Computed properties of Sc4Zn3Si (R-3m)

This crystal was built from Sc4Zn3Al (R-3m) by replacing Al by Si.

Method
Our DFT code relaxed the cell in r2SCAN, with our DFT code's soft PAW datasets, plane waves to 500 eV, Gaussian smearing of 0.1 eV. A copy was also relaxed with PBEsol (our DFT code).

Computing times, on virtual CPUs of a shared AMD EPYC server
Method | k-points | One run
r2SCAN (our DFT code) | 10×10×10 | 73 s on 1 CPU
PBEsol (our DFT code) | 10×10×10 | 49 s on 1 CPU
revTPSS (VASP) | 10×10×10 | not given
HSE06 (our DFT code) | 8×8×8 | 98 s on 8 CPUs
One run is the wall time to compute the 8-atom cell from scratch, at fixed geometry with those k-points, plus any analysis of its bands, orbitals and charges, which differs between methods.

The resistivity is only the part that phonons cause in a perfect, ordered crystal, by the Boltzmann equation with harmonic phonons and no thermal expansion. In tests, half of 74 compounds measured 1.1 to 2 times r2SCAN's value, or 1.2 to 2.1 times PBEsol's, in part from their defects. A quarter measured more, carbides often several times as much, and a few about a third less than was computed. The mean over directions is the inverse of the mean conductivity, and is near a polycrystal's value.

Structure
The crystal is trigonal, R-3m (No. 166, hexagonal axes), with a = 4.676 Å, c = 22.981 Å. Its sites are Si 3b (0, 0, 1/2); Sc 6c (0, 0, 0.1266), 6c (0, 0, 0.3773); Zn 3a (0, 0, 0), 6c (0, 0, 0.2566).

Stability
At 0 K, r2SCAN finds no imaginary vibration in a supercell of 512 atoms.

Properties
Property | Method and value
Formation energy (eV/atom) | r2SCAN gives −0.499, PBEsol gives −0.488
Volume per atom (Å³) | r2SCAN gives 18.13, PBEsol gives 17.64
Resistivity from phonons at 300 K (mean over directions), in μΩ cm | r2SCAN gives 35.7, PBEsol gives 40.6
Bulk modulus (GPa) | PBEsol gives 88

It has no band gap in r2SCAN, and the states at the Fermi level are mainly Sc d. It has none in HSE06 either.